Relaxed structures: InGaAlP3

In InGaAlP3, one P atom in 12 (next to 1 Ga and 3 In) was replaced by Si, S or Te. All runs used one cell of 24 atoms, in which the atoms and the lattice relaxed.

Si substituting for P (next to 1 Ga and 3 In) in InGaAlP3 (P3m1), 1 in 12, spin-polarized, relaxed in PBE (Quantum ESPRESSO):
{"group": "P3m1", "cell": {"a": 7.969, "c": 9.909}, "sites": [["Al", "1c", "2/3", "1/3", 0.677], ["Al", "3d", 0.1679, 0.3358, 0.6725], ["Ga", "1a", 0, 0, 0.9879], ["Ga", "3d", 0.0003, 0.5002, 0.9931], ["In", "1b", "1/3", "2/3", 0.3327], ["In", "3d", 0.3316, 0.1658, 0.3412], ["P", "1b", "1/3", "2/3", 0.5928], ["P", "1c", "2/3", "1/3", 0.9172], ["P", "3d", 0.1677, 0.3354, 0.9127], ["P", "3d", 0.3349, 0.1675, 0.6006], ["P", "3d", 0.5012, 0.0024, 0.2345], ["Si", "1a", 0, 0, 0.2284]]}

S substituting for P (next to 1 Ga and 3 In) in InGaAlP3 (P3m1), 1 in 12, relaxed in PBE (Quantum ESPRESSO):
{"group": "P3m1", "cell": {"a": 7.998, "c": 9.855}, "sites": [["Al", "1c", "2/3", "1/3", 0.6732], ["Al", "3d", 0.167, 0.3341, 0.6746], ["Ga", "1a", 0, 0, 0.9808], ["Ga", "3d", 0.5009, 0.0019, 0.9903], ["In", "1b", "1/3", "2/3", 0.3403], ["In", "3d", 0.3432, 0.1716, 0.3389], ["P", "1b", "1/3", "2/3", 0.6007], ["P", "1c", "2/3", "1/3", 0.9144], ["P", "3d", 0.0032, 0.5016, 0.2329], ["P", "3d", 0.1674, 0.3347, 0.9164], ["P", "3d", 0.332, 0.166, 0.5995], ["S", "1a", 0, 0, 0.2328]]}
